Relaxed structures: KLaTi2O6

One point defect at a time was put into KLaTi2O6: O vacancy (site 1 of 4); Ti vacancy (site 2 of 2). The perfect cell has 30 atoms. Its lattice was held, and the atoms relaxed.

A neutral O vacancy (site 1 of 4) in KLaTi2O6 (Cm), 30-atom cell, spin-polarized, relaxed in PBE (VASP):
29
Lattice="-5.6059 0 -0.0107 0.0168 0 -7.8598 2.8029 -8.3791 0.0053" pbc="T T T"
Ti -2.856 -5.476 -5.952
Ti -2.664 -0.105 -5.959
Ti 0.042 -2.79 -5.947
O 1.437 -6.977 -5.803
O -1.271 -4.32 -5.793
O -4.25 -1.262 -5.803
O -4.069 -4.116 -5.673
O -1.45 -1.467 -5.671
O -2.513 -5.859 -4.056
O -0.198 -8.13 -4.038
O 0.043 -2.789 -3.96
La -0.004 -5.573 -3.87
La -2.769 -2.784 -3.857
La -5.527 -0.015 -3.88
O -4.147 -4.235 -2.257
O 1.439 -6.982 -2.18
O -1.394 -4.186 -2.195
O -4.144 -1.4 -2.191
O -1.386 -1.354 -2.243
O -1.365 -6.981 -2.001
Ti 0.033 -2.793 -1.969
Ti 0.021 -8.338 -1.911
Ti -2.754 -5.626 -1.909
K -2.773 -2.792 -0.055
O 0.032 -8.367 -0.014
O -2.77 -5.597 -0.019
K 0.035 -5.561 -0.037
O 0.03 -2.796 -0.048
K -5.578 -0.025 -0.05

A neutral Ti vacancy (site 2 of 2) in KLaTi2O6 (Cm), 30-atom cell, spin-polarized, relaxed in PBE (VASP):
29
Lattice="-5.6059 0 -0.0107 0.0168 0 -7.8598 2.8029 -8.3791 0.0053" pbc="T T T"
O -2.764 0 -7.666
Ti -2.756 -5.588 -5.961
Ti 0.047 -2.791 -5.956
Ti -2.761 0 -5.95
O -4.148 -4.187 -5.915
O -1.345 -4.192 -5.91
O -1.368 -6.964 -5.622
O 1.46 -6.962 -5.63
O -4.171 -1.415 -5.627
O -1.343 -1.417 -5.636
O -2.762 -5.278 -4.017
O 0.041 -3.101 -4.012
La -2.759 -2.688 -3.854
O -2.739 0 -3.884
La 0.044 -5.691 -3.849
La -5.572 0 -3.795
O -1.467 -6.849 -2.361
O -4.27 -1.53 -2.366
O 1.539 -6.842 -2.337
O -1.264 -1.537 -2.342
O -4.156 -4.183 -2.079
O -1.353 -4.196 -2.073
Ti -2.765 -5.555 -1.915
Ti 0.038 -2.824 -1.91
K -5.58 0 -0.154
K 0.037 -5.746 -0.098
K -2.766 -2.633 -0.104
O -2.762 -5.665 -0.009
O 0.041 -2.714 -0.004
